Computed properties of In2AuSn (P3m1)

In2AuSn was derived from Ag2CuSn (P3m1; itself made from Ag3Sn by substitution) by replacing Ag by In, then replacing Cu by Au.

How was it computed?
VASP relaxed the cell in PBE, with PBE PAW potentials (In_d, Sn_d, Au), a 500 eV cutoff, Gaussian smearing of 0.1 eV. A copy was also relaxed with the machine-learned potential SevenNet-l3i5.

Computing times, on virtual CPUs of a shared server
Method | k-points | One run
PBE (VASP) | 13×13×4 | 3.7 min on 1 CPU
SCAN (VASP) | 13×13×4 | 10 min on 8 CPUs
SevenNet-l3i5 | n/a | under 1 s on 1 CPU
One run is the wall time to compute the 4-atom cell from scratch, at fixed geometry with those k-points, plus any analysis of its bands, orbitals and charges, which differs between methods.

A machine-learned potential finds that this structure, once disturbed, distorts and gains at least 27 meV per atom. The density of states is a broadened average over interpolated bands, and can be 20% or more from the value at the Fermi level itself. The Fermi velocity is from interpolated bands, which at times puts it 10 to 20% too low.

Where are the atoms?
The crystal is trigonal (P3m1). Its primitive cell in POSCAR format:
In2AuSn
1.0
3.6209 0 0
-1.8105 3.1358 0
0 0 9.1416
Au In Sn
1 2 1
Direct
0 0 0.2506
0.3333 0.6667 0.4671
0 0 0.7473
0.3333 0.6667 0.0349

What does the calculation predict?
Method | Formation energy (eV/atom) | Volume per atom (Å³) | Density of states at E_F (states/eV per atom) | Mean Fermi velocity (10⁵ m/s)
PBE | −0.042 | 25.95 | 0.49 | 8.8
SevenNet-l3i5 | −0.047 | 26.01 | n/a | n/a

It has no band gap in PBE. With 17×17×6 k-points in place of 13×13×4, PBE gives a mean Fermi velocity of 9.7 × 10⁵ m/s.

What is known of its stability?
At 0 K, SevenNet-l3i5 finds almost no stiffness against one strain.